Relaxed structures: SnGe

In SnGe, every Sn atom was replaced by C or Pb. Each began in the structure of SnGe, and the atoms and the lattice relaxed within its symmetry.

SnGe (Pmm2), relaxed in r2SCAN:
{"group": "Pmm2", "cell": {"a": 4.327, "b": 4.336, "c": 12.298}, "sites": [["Ge", "1a", 0, 0, 0.0042], ["Ge", "1a", 0, 0, 0.5035], ["Ge", "1c", 0.5, 0, 0.6128], ["Ge", "1d", 0.5, 0.5, 0.2539], ["Sn", "1b", 0, 0.5, 0.3786], ["Sn", "1b", 0, 0.5, 0.8803], ["Sn", "1c", 0.5, 0, 0.1294], ["Sn", "1d", 0.5, 0.5, 0.7373]]}

SnGe (Pmm2), relaxed in PBEsol:
{"group": "Pmm2", "cell": {"a": 4.32, "b": 4.324, "c": 12.267}, "sites": [["Ge", "1a", 0, 0, 0.0043], ["Ge", "1a", 0, 0, 0.5039], ["Ge", "1c", 0.5, 0, 0.6125], ["Ge", "1d", 0.5, 0.5, 0.254], ["Sn", "1b", 0, 0.5, 0.3787], ["Sn", "1b", 0, 0.5, 0.8801], ["Sn", "1c", 0.5, 0, 0.1293], ["Sn", "1d", 0.5, 0.5, 0.7372]]}

CGe (Pmm2), unstable to distortion according to a learned potential, relaxed in r2SCAN:
{"group": "Pmm2", "cell": {"a": 3.229, "b": 3.238, "c": 9.383}, "sites": [["C", "1b", 0, 0.5, 0.3591], ["C", "1b", 0, 0.5, 0.8733], ["C", "1c", 0.5, 0, 0.1159], ["C", "1d", 0.5, 0.5, 0.7813], ["Ge", "1a", 0, 0, 0.4791], ["Ge", "1a", 0, 0, 0.9936], ["Ge", "1c", 0.5, 0, 0.6613], ["Ge", "1d", 0.5, 0.5, 0.2364]]}

CGe (Pmm2), unstable to distortion according to a learned potential, relaxed in PBEsol:
{"group": "Pmm2", "cell": {"a": 3.112, "b": 3.249, "c": 9.583}, "sites": [["C", "1b", 0, 0.5, 0.3575], ["C", "1b", 0, 0.5, 0.8735], ["C", "1c", 0.5, 0, 0.116], ["C", "1d", 0.5, 0.5, 0.7876], ["Ge", "1a", 0, 0, 0.4712], ["Ge", "1a", 0, 0, 0.9927], ["Ge", "1c", 0.5, 0, 0.6681], ["Ge", "1d", 0.5, 0.5, 0.2334]]}

PbGe (Pmm2), relaxed in r2SCAN:
{"group": "Pmm2", "cell": {"a": 4.367, "b": 4.498, "c": 13.01}, "sites": [["Ge", "1a", 0, 0, 0.0063], ["Ge", "1a", 0, 0, 0.5034], ["Ge", "1c", 0.5, 0, 0.6059], ["Ge", "1d", 0.5, 0.5, 0.2554], ["Pb", "1b", 0, 0.5, 0.3807], ["Pb", "1b", 0, 0.5, 0.886], ["Pb", "1c", 0.5, 0, 0.134], ["Pb", "1d", 0.5, 0.5, 0.7285]]}

PbGe (Pmm2), relaxed in PBEsol:
{"group": "Pmm2", "cell": {"a": 4.35, "b": 4.483, "c": 12.957}, "sites": [["Ge", "1a", 0, 0, 0.0061], ["Ge", "1a", 0, 0, 0.5035], ["Ge", "1c", 0.5, 0, 0.6059], ["Ge", "1d", 0.5, 0.5, 0.2553], ["Pb", "1b", 0, 0.5, 0.381], ["Pb", "1b", 0, 0.5, 0.8858], ["Pb", "1c", 0.5, 0, 0.134], ["Pb", "1d", 0.5, 0.5, 0.7283]]}

PbGe (Pmm2), held on the lattice of SnGe, relaxed in r2SCAN:
{"group": "Pmm2", "cell": {"a": 4.327, "b": 4.336, "c": 12.297}, "sites": [["Ge", "1a", 0, 0, 0.006], ["Ge", "1a", 0, 0, 0.5059], ["Ge", "1c", 0.5, 0, 0.6056], ["Ge", "1d", 0.5, 0.5, 0.2563], ["Pb", "1b", 0, 0.5, 0.3806], ["Pb", "1b", 0, 0.5, 0.8831], ["Pb", "1c", 0.5, 0, 0.1322], ["Pb", "1d", 0.5, 0.5, 0.7303]]}

PbGe (Pmm2), held on the lattice of SnGe, relaxed in PBEsol:
{"group": "Pmm2", "cell": {"a": 4.32, "b": 4.324, "c": 12.267}, "sites": [["Ge", "1a", 0, 0, 0.0061], ["Ge", "1a", 0, 0, 0.5062], ["Ge", "1c", 0.5, 0, 0.6051], ["Ge", "1d", 0.5, 0.5, 0.2565], ["Pb", "1b", 0, 0.5, 0.3809], ["Pb", "1b", 0, 0.5, 0.883], ["Pb", "1c", 0.5, 0, 0.1323], ["Pb", "1d", 0.5, 0.5, 0.7299]]}
